Monoclinic Ba2AgSn2 from first principles

The starting structure is a calculated one from the Alexandria database (agm003391012).

VASP relaxed the cell in PBEsol, with PBE PAW potentials (Ag, Sn_d, Ba_sv_GW), a 520 eV cutoff, Gaussian smearing of 0.1 eV. That geometry also served for r2SCAN (VASP). A copy was also relaxed with the machine-learned potential SevenNet-0.

Computing times, on virtual CPUs of a shared Intel Xeon server
Method | k-points | One run
PBEsol (VASP) | 7×7×3 | 2.9 min on 6 CPUs
r2SCAN (VASP) | 7×7×3 | 6.1 min on 6 CPUs
SevenNet-0 | n/a | under 1 s on 1 CPU
One run is the wall time to compute the 10-atom cell from scratch, at fixed geometry with those k-points, plus any analysis of its bands, orbitals and charges, which differs between methods.

The density of states is a broadened average over interpolated bands, and can be 20% or more from the value at the Fermi level itself.

The crystal is monoclinic (C2/m). Its primitive cell in POSCAR format:
Ba2AgSn2
1.0
5.9672 -2.5317 -0.0637
5.9672 2.5317 -0.0637
-5.7564 0 10.7665
Ag Sn Ba
2 4 4
Direct
0.3775 0.3775 0.1489
0.6225 0.6225 0.8511
0.0862 0.0862 0.9449
0.9138 0.9138 0.0551
0.3757 0.3757 0.3858
0.6243 0.6243 0.6142
0.0809 0.0809 0.3884
0.9191 0.9191 0.6116
0.3131 0.3131 0.8309
0.6869 0.6869 0.1691

Property | PBEsol | SevenNet-0 | r2SCAN
Formation energy (eV/atom) | −0.602 | −0.631 | n/a
Volume per atom (Å³) | 32.34 | 34.75 | n/a
Bulk modulus (GPa) | n/a | 28 | n/a
Density of states at E_F (states/eV per atom) | 0.63 | n/a | 0.57

It has no band gap in PBEsol.

At 0 K, SevenNet-0 finds no imaginary vibration in a supercell of 40 atoms.